Tetragonal NdYGa4Sb2 from first principles

NdYGa4Sb2 was modelled from LaGa2Sb (P4/mmm) by replacing La by Nd, then making a 1 + 1 superlattice of Nd and Y (001) planes.

Method
PBEsol: plane-wave DFT (VASP), gave the structure
HSE06: hybrid DFT (VASP), at the PBEsol geometry
SevenNet-l3i5: machine-learned potential, relaxed for itself

Computing times, on virtual CPUs of a shared Intel Xeon server
Method | k-points | One run
PBEsol (VASP) | 9×9×5 | 3 min on 12 CPUs
MS1 (VASP) | 9×9×5 | 17 min on 4 CPUs
HSE06 (VASP) | 8×8×6 | 3.6 h on 16 CPUs
SevenNet-l3i5 | n/a | under 1 s on 1 CPU
One run is the wall time to compute the 8-atom cell from scratch, at fixed geometry with those k-points, plus any analysis of its bands, orbitals and charges, which differs between methods. HSE06 (VASP) takes its exact exchange from every second k-point along each axis.

PBEsol: Without U the 4f levels lie too near the Fermi level. HSE06: An open 4f shell can settle in one of several states. HSE06 tends to make a metal's bands too wide and its moments too large, so a GGA is often nearer to measurement. The spins were started parallel, and another order may lie lower.

Properties
Property | Method and value
Formation energy (eV/atom) | PBEsol gives −0.565, SevenNet-l3i5 gives −0.512
Spin moment per atom (μB) | PBEsol gives 0.42, HSE06 gives 0.38
Volume per atom (Å³) | PBEsol gives 21.33, SevenNet-l3i5 gives 23.29
Bulk modulus (GPa) | SevenNet-l3i5 gives 55

It has no band gap in PBEsol, and the states at the Fermi level are mainly Nd f. It has none in HSE06 either.

Stability
At 0 K, SevenNet-l3i5 finds it unstable, with imaginary vibration in a supercell of 64 atoms (down to 33i cm⁻¹).

Structure
The crystal is tetragonal (P4/mmm). Its primitive cell in JSON:
{"lattice_angstrom": [[4.4423, 0.0, 0.0], [0.0, 4.4423, 0.0], [0.0, 0.0, 8.648]], "species": ["Ga", "Ga", "Ga", "Ga", "Sb", "Sb", "Y", "Nd"], "fractional": [[0.0, 0.5, 0.2495], [0.0, 0.5, 0.7505], [0.5, 0.0, 0.2495], [0.5, 0.0, 0.7505], [0.5, 0.5, 0.0], [0.5, 0.5, 0.5], [0.0, 0.0, 0.0], [0.0, 0.0, 0.5]]}